Relaxed structures: TiMoCo6

One point defect at a time was put into TiMoCo6: Co vacancy (site 1 of 2); Ti-on-Co antisite (site 2 of 2). The perfect cell has 24 atoms. Its lattice was held, and the atoms relaxed.

TiMoCo6 (P-6m2), relaxed in PBE (VASP):
{"group": "P-6m2", "cell": {"a": 5.082, "c": 4.086}, "sites": [["Co", "3j", 0.3224, 0.1612, 0], ["Co", "3k", 0.1593, 0.3187, 0.5], ["Mo", "1f", "2/3", "1/3", 0.5], ["Ti", "1c", "1/3", "2/3", 0]]}

A neutral Co vacancy (site 1 of 2) in TiMoCo6 (P-6m2), 24-atom cell, spin-polarized, relaxed in PBE (VASP):
23
Lattice="5.082 0 4.0862 -2.541 4.4012 4.0862 -2.541 -4.4012 4.0862" pbc="T T T"
Co 1.213 -0.68 2.027
Co -1.213 -0.68 2.06
Co -0.009 -1.426 4.088
Co -1.226 0.694 4.082
Co 1.222 0.694 4.077
Co 3.86 0.694 4.096
Co -2.532 2.975 4.084
Ti -2.542 -1.52 4.188
Co 2.503 -2.956 6.14
Mo -0.054 -2.935 6.135
Co -1.17 -0.652 6.139
Co 0.038 1.445 6.119
Mo -2.541 1.456 6.129
Mo 2.595 1.466 6.123
Co 1.248 -0.705 6.155
Ti -2.54 -1.52 8.071
Co 0 -1.438 8.172
Co -3.856 0.694 8.177
Co -1.232 0.711 8.169
Co 1.232 0.711 8.176
Ti 0 2.929 8.172
Co -1.248 -0.705 10.189
Co 1.17 -0.652 10.206

A neutral Ti-on-Co antisite (site 2 of 2) in TiMoCo6 (P-6m2), 24-atom cell, spin-polarized, relaxed in PBE (VASP):
24
Lattice="5.082 0 4.0862 -2.541 4.4012 4.0862 -2.541 -4.4012 4.0862" pbc="T T T"
Co -1.257 -0.747 2.038
Co 0.01 1.37 2.063
Co -1.307 -3.657 4.089
Ti 0 -1.213 4.086
Co 3.868 0.71 4.097
Co -1.294 0.754 4.074
Co 1.294 0.754 4.098
Co -2.535 2.999 4.099
Co -1.245 -0.749 6.146
Co 1.257 -0.747 6.135
Mo -2.548 1.405 6.064
Co -0.01 1.37 6.109
Mo 2.541 1.469 6.129
Co -1.296 3.653 6.113
Mo 0.007 -2.996 6.195
Ti 0.133 2.909 8.136
Ti 2.408 -1.492 8.209
Ti -2.541 -1.45 8.172
Co -0.006 -1.402 8.16
Co -1.234 0.745 8.169
Co 1.214 0.71 8.161
Co -1.205 -0.705 10.198
Co 1.205 -0.705 10.233
Co 0 1.417 10.215
